VTi2MoSi8 (P4/mmm)

This crystal was modelled from VW2MoSi8 (P4/mmm; itself made from WMoSi4 by substitution) by replacing W by Ti.

We optimised the atoms and lattice with plane-wave LDA in GPAW, keeping the symmetry. We then ran r2SCAN (VASP) on the result. For comparison we relaxed it with the machine-learned potential PET-OMat-S.

Computing times, on virtual CPUs of a shared server
Method | k-points | One run
LDA (GPAW) | 11×11×2 | 3.8 min on 2 CPUs
r2SCAN (VASP) | 11×11×2 | not given
PET-OMat-S | n/a | under 1 s on 1 CPU
One run is the wall time to compute the 12-atom cell from scratch, at fixed geometry with those k-points, plus any analysis of its bands, orbitals and charges, which differs between methods.

The density of states is a broadened average over interpolated bands, and can be 20% or more from the value at the Fermi level itself.

Property | LDA | PET-OMat-S | r2SCAN
Formation energy (eV/atom) | −0.506 | −0.413 | n/a
Volume per atom (Å³) | 13.18 | 13.76 | n/a
Bulk modulus (GPa) | n/a | 154 | n/a
Density of states within 0.4 eV of E_F (states/eV per atom) | 0.43 | n/a | 0.38

It has no band gap in LDA, and the states at the Fermi level are mainly Ti d and V d.

At 0 K, PET-OMat-S finds no imaginary vibration in a supercell of 48 atoms.

The crystal is tetragonal (P4/mmm). Its primitive cell in POSCAR format:
VTi2MoSi8
1.0
3.1439 0 0
0 3.1439 0
0 0 16.0016
Si V Mo Ti
8 1 1 2
Direct
0.5 0.5 0.0823
0 0 0.3412
0 0 0.1644
0.5 0.5 0.4221
0.5 0.5 0.5779
0 0 0.8356
0 0 0.6588
0.5 0.5 0.9177
0 0 0.5
0 0 0
0.5 0.5 0.2514
0.5 0.5 0.7486